Relaxed structures: ScGaBi2S6

In ScGaBi2S6, every Bi atom was replaced by In or Sb. Each began in the structure of ScGaBi2S6, and the atoms and the lattice relaxed within its symmetry.

ScGaBi2S6 (Pm), relaxed in PBEsol:
{"group": "Pm", "cell": {"a": 6.2, "b": 3.77, "c": 10.59, "beta": 104.09}, "sites": [["Bi", "1a", 0.8813, 0, 0.8381], ["Bi", "1b", 0.1124, 0.5, 0.1658], ["Ga", "1b", 0.2722, 0.5, 0.5173], ["S", "1a", 0.0564, 0, 0.3751], ["S", "1a", 0.2743, 0, 0.0405], ["S", "1a", 0.4743, 0, 0.6399], ["S", "1b", 0.5112, 0.5, 0.3556], ["S", "1b", 0.7158, 0.5, 0.961], ["S", "1b", 0.9671, 0.5, 0.625], ["Sc", "1a", 0.7349, 0, 0.4818]]}

ScGaBi2S6 (Pm), relaxed in r2SCAN:
{"group": "Pm", "cell": {"a": 6.242, "b": 3.796, "c": 11.018, "beta": 106.1}, "sites": [["Bi", "1a", 0.9421, 0, 0.831], ["Bi", "1b", 0.0452, 0.5, 0.1641], ["Ga", "1a", 0.751, 0, 0.4848], ["S", "1a", 0.1391, 0, 0.6376], ["S", "1a", 0.3556, 0, 0.3762], ["S", "1a", 0.7695, 0, 0.0554], ["S", "1b", 0.2167, 0.5, 0.9443], ["S", "1b", 0.6718, 0.5, 0.6244], ["S", "1b", 0.8504, 0.5, 0.3666], ["Sc", "1b", 0.2586, 0.5, 0.5156]]}

ScGaIn2S6 (Pm), relaxed in r2SCAN:
{"group": "Pm", "cell": {"a": 6.181, "b": 3.801, "c": 10.487, "beta": 93.8}, "sites": [["Ga", "1a", 0.8887, 0, 0.438], ["In", "1a", 0.8572, 0, 0.8322], ["In", "1b", 0.8591, 0.5, 0.1076], ["S", "1a", 0.1106, 0, 0.6173], ["S", "1a", 0.5304, 0, 0.415], ["S", "1a", 0.6247, 0, 0.0509], ["S", "1b", 0.0269, 0.5, 0.335], ["S", "1b", 0.104, 0.5, 0.9312], ["S", "1b", 0.6253, 0.5, 0.7278], ["Sc", "1b", 0.373, 0.5, 0.5449]]}

ScGaSb2S6 (Pm), relaxed in r2SCAN (doubtful: it relaxed to a cell whose proportions differ from the given one's by over 8%):
{"group": "Pm", "cell": {"a": 6.426, "b": 3.638, "c": 11.324, "beta": 99.68}, "sites": [["Ga", "1a", 0.7015, 0, 0.4694], ["S", "1a", 0.1837, 0, 0.6543], ["S", "1a", 0.3571, 0, 0.3728], ["S", "1a", 0.7661, 0, 0.0889], ["S", "1b", 0.1861, 0.5, 0.9265], ["S", "1b", 0.6695, 0.5, 0.6055], ["S", "1b", 0.8864, 0.5, 0.378], ["Sb", "1a", 0.9703, 0, 0.817], ["Sb", "1b", 0.0099, 0.5, 0.171], ["Sc", "1b", 0.2695, 0.5, 0.5167]]}

ScGaIn2S6 (Pm), held on the lattice of ScGaBi2S6, relaxed in PBEsol:
{"group": "Pm", "cell": {"a": 6.199, "b": 3.77, "c": 10.593, "beta": 104.11}, "sites": [["Ga", "1b", 0.3984, 0.5, 0.5513], ["In", "1a", 0.7245, 0, 0.8983], ["In", "1b", 0.0397, 0.5, 0.1412], ["S", "1a", 0.0453, 0, 0.3028], ["S", "1a", 0.1313, 0, 0.9921], ["S", "1a", 0.6024, 0, 0.6568], ["S", "1b", 0.0688, 0.5, 0.5981], ["S", "1b", 0.5451, 0.5, 0.3769], ["S", "1b", 0.6127, 0.5, 0.0159], ["Sc", "1a", 0.8318, 0, 0.4666]]}

ScGaIn2S6 (Pm), held on the lattice of ScGaBi2S6, relaxed in r2SCAN:
{"group": "Pm", "cell": {"a": 6.242, "b": 3.796, "c": 11.018, "beta": 106.13}, "sites": [["Ga", "1a", 0.8572, 0, 0.4442], ["In", "1a", 0.8811, 0, 0.8537], ["In", "1b", 0.8455, 0.5, 0.1056], ["S", "1a", 0.1507, 0, 0.6165], ["S", "1a", 0.4901, 0, 0.4068], ["S", "1a", 0.6147, 0, 0.0073], ["S", "1b", 0.1273, 0.5, 0.9857], ["S", "1b", 0.7058, 0.5, 0.7052], ["S", "1b", 0.9635, 0.5, 0.3421], ["Sc", "1b", 0.364, 0.5, 0.533]]}
